Relaxed structures: MgO

Films of MgO with (110) faces were cut to different thicknesses. Each has the bulk's composition, and bare surfaces. The in-plane lattice was held at the bulk's, and all atoms relaxed.

The (110) surface of MgO (Fm-3m), 6.0 Å film, relaxed in PBE (Quantum ESPRESSO):
8
Lattice="4.25 0 0 0 3.0052 0 0 0 17.5045" pbc="T T F"
O 0 1.503 6.545
Mg 2.125 1.503 6.645
Mg 0 0 7.891
O 2.125 0 7.972
O 0 1.503 9.533
Mg 2.125 1.503 9.613
Mg 0 0 10.859
O 2.125 0 10.959

The (110) surface of MgO (Fm-3m), 9.0 Å film, relaxed in PBE (Quantum ESPRESSO):
12
Lattice="4.25 0 0 0 3.0052 0 0 0 20.5076" pbc="T T F"
O 0 1.503 6.542
Mg 2.125 1.503 6.63
Mg 0 0 7.915
O 2.125 0 7.976
O 0 1.503 9.512
Mg 2.125 1.503 9.542
Mg 0 0 10.966
O 2.125 0 10.995
O 0 1.503 12.531
Mg 2.125 1.503 12.593
Mg 0 0 13.877
O 2.125 0 13.965

The (110) surface of MgO (Fm-3m), 12.0 Å film, relaxed in PBE (Quantum ESPRESSO):
16
Lattice="4.25 0 0 0 3.0052 0 0 0 23.5106" pbc="T T F"
O 0 1.503 6.541
Mg 2.125 1.503 6.627
Mg 0 0 7.918
O 2.125 0 7.976
O 0 1.503 9.509
Mg 2.125 1.503 9.53
Mg 0 0 10.987
O 2.125 0 11.001
O 0 1.503 12.51
Mg 2.125 1.503 12.524
Mg 0 0 13.981
O 2.125 0 14.002
O 0 1.503 15.534
Mg 2.125 1.503 15.593
Mg 0 0 16.884
O 2.125 0 16.969

The (110) surface of MgO (Fm-3m), 15.0 Å film, relaxed in PBE (Quantum ESPRESSO):
20
Lattice="4.25 0 0 0 3.0052 0 0 0 26.5136" pbc="T T F"
O 0 1.503 6.539
Mg 2.125 1.503 6.624
Mg 0 0 7.916
O 2.125 0 7.974
O 0 1.503 9.506
Mg 2.125 1.503 9.526
Mg 0 0 10.989
O 2.125 0 10.999
O 0 1.503 12.506
Mg 2.125 1.503 12.512
Mg 0 0 14.002
O 2.125 0 14.007
O 0 1.503 15.514
Mg 2.125 1.503 15.525
Mg 0 0 16.988
O 2.125 0 17.008
O 0 1.503 18.54
Mg 2.125 1.503 18.598
Mg 0 0 19.889
O 2.125 0 19.975
